Relaxed structures: LaAuOS

In LaAuOS, every La atom was replaced by Y or Lu. Each began in the structure of LaAuOS, and the atoms and the lattice relaxed within its symmetry.

YAuOS (Cmme), relaxed in LDA (VASP):
{"group": "Cmme", "cell": {"a": 5.483, "b": 5.491, "c": 8.853}, "sites": [["Au", "4e", 0.25, 0.25, 0], ["O", "4b", 0.25, 0, 0.5], ["S", "4g", 0, 0.25, 0.2188], ["Y", "4g", 0, 0.25, 0.6228]]}

LuAuOS (Cmme), relaxed in HSE06 (our DFT code):
{"group": "Cmme", "cell": {"a": 5.505, "b": 5.531, "c": 9.047}, "sites": [["Au", "4e", 0.25, 0.25, 0], ["Lu", "4g", 0, 0.25, 0.6165], ["O", "4b", 0.25, 0, 0.5], ["S", "4g", 0, 0.25, 0.2171]]}

LuAuOS (Cmme), relaxed in PBEsol (our DFT code):
{"group": "Cmme", "cell": {"a": 5.449, "b": 5.457, "c": 8.924}, "sites": [["Au", "4e", 0.25, 0.25, 0], ["Lu", "4g", 0, 0.25, 0.6194], ["O", "4b", 0.25, 0, 0.5], ["S", "4g", 0, 0.25, 0.2205]]}

LuAuOS (Cmme), relaxed in LDA (VASP):
{"group": "Cmme", "cell": {"a": 5.404, "b": 5.405, "c": 8.844}, "sites": [["Au", "4c", 0, 0, 0], ["Lu", "4g", 0, 0.25, 0.6207], ["O", "4b", 0.25, 0, 0.5], ["S", "4g", 0, 0.25, 0.2218]]}

LuAuOS (Cmme), held on the lattice of LaAuOS, relaxed in HSE06 (our DFT code):
{"group": "Cmme", "cell": {"a": 5.849, "b": 5.872, "c": 9.113}, "sites": [["Au", "4e", 0.25, 0.25, 0], ["Lu", "4g", 0, 0.25, 0.6057], ["O", "4b", 0.25, 0, 0.5], ["S", "4g", 0, 0.25, 0.2093]]}

LuAuOS (Cmme), held on the lattice of LaAuOS, relaxed in PBEsol (our DFT code):
{"group": "Cmme", "cell": {"a": 5.795, "b": 5.795, "c": 8.962}, "sites": [["Au", "4e", 0.25, 0.25, 0], ["Lu", "4g", 0, 0.25, 0.6084], ["O", "4b", 0.25, 0, 0.5], ["S", "4g", 0, 0.25, 0.2122]]}

LuAuOS (Cmme), held on the lattice of LaAuOS, relaxed in r2SCAN (our DFT code):
{"group": "Cmme", "cell": {"a": 5.857, "b": 5.87, "c": 9.091}, "sites": [["Au", "4e", 0.25, 0.25, 0], ["Lu", "4g", 0, 0.25, 0.6055], ["O", "4b", 0.25, 0, 0.5], ["S", "4g", 0, 0.25, 0.2109]]}

LuAuOS (Cmme), held on the lattice of LaAuOS, relaxed in LDA (VASP):
{"group": "Cmme", "cell": {"a": 5.741, "b": 5.746, "c": 8.883}, "sites": [["Au", "4c", 0, 0, 0], ["Lu", "4g", 0, 0.25, 0.6093], ["O", "4b", 0.25, 0, 0.5], ["S", "4g", 0, 0.25, 0.2138]]}
